Relaxed structures: ZrSnN2Cl2

Biaxial strain was applied to a sheet of ZrSnN2Cl2 in its plane. Positive strain is tensile. Only the atoms relaxed in the strained cells.

A sheet of ZrSnN2Cl2, relaxed in PBEsol (VASP):
12
Lattice="6.3451 0 0 0 3.4917 0 0 0 19.4786" pbc="T T F"
Cl 4.098 0 6.546
Cl 1.158 1.746 6.529
Sn 0.106 0 8.395
Zr 3.233 1.746 8.357
N 5.373 1.746 8.776
N 2.137 0 8.906
N 3.351 1.746 10.572
N 0.115 0 10.702
Zr 2.256 0 11.122
Sn 5.382 1.746 11.084
Cl 4.331 0 12.95
Cl 1.391 1.746 12.932

A sheet of ZrSnN2Cl2, -2% biaxial strain in its plane, relaxed in PBEsol (VASP):
12
Lattice="6.2182 0 0 0 3.4218 0 0 0 19.4786" pbc="T T F"
Cl 4.029 0 6.485
Cl 1.113 1.711 6.467
Sn 0.099 0 8.34
Zr 3.177 1.711 8.333
N 5.261 1.711 8.774
N 2.091 0 8.893
N 3.287 1.711 10.586
N 0.117 0 10.705
Zr 2.202 0 11.145
Sn 5.28 1.711 11.138
Cl 4.265 0 13.011
Cl 1.35 1.711 12.994

A sheet of ZrSnN2Cl2, -1% biaxial strain in its plane, relaxed in PBEsol (VASP):
12
Lattice="6.2816 0 0 0 3.4567 0 0 0 19.4786" pbc="T T F"
Cl 4.063 0 6.516
Cl 1.134 1.728 6.5
Zr 3.204 1.728 8.345
Sn 0.103 0 8.37
N 5.316 1.728 8.776
N 2.115 0 8.899
N 3.319 1.728 10.579
N 0.117 0 10.703
Zr 2.229 0 11.133
Sn 5.331 1.728 11.108
Cl 4.299 0 12.979
Cl 1.37 1.728 12.962

A sheet of ZrSnN2Cl2, +1% biaxial strain in its plane, relaxed in PBEsol (VASP):
12
Lattice="6.4085 0 0 0 3.5266 0 0 0 19.4786" pbc="T T F"
Cl 4.131 0 6.576
Cl 1.183 1.763 6.557
Sn 0.11 0 8.417
Zr 3.261 1.763 8.368
N 5.432 1.763 8.775
N 2.159 0 8.913
N 3.385 1.763 10.565
N 0.112 0 10.703
Zr 2.283 0 11.111
Sn 5.433 1.763 11.061
Cl 4.36 0 12.922
Cl 1.412 1.763 12.902

A sheet of ZrSnN2Cl2, +2% biaxial strain in its plane, relaxed in PBEsol (VASP):
12
Lattice="6.472 0 0 0 3.5615 0 0 0 19.4786" pbc="T T F"
Cl 4.164 0 6.606
Cl 1.21 1.781 6.584
Sn 0.114 0 8.438
Zr 3.288 1.781 8.378
N 5.491 1.781 8.774
N 2.18 0 8.921
N 3.419 1.781 10.557
N 0.107 0 10.705
Sn 5.484 1.781 11.041
Zr 2.31 0 11.1
Cl 4.388 0 12.895
Cl 1.434 1.781 12.872
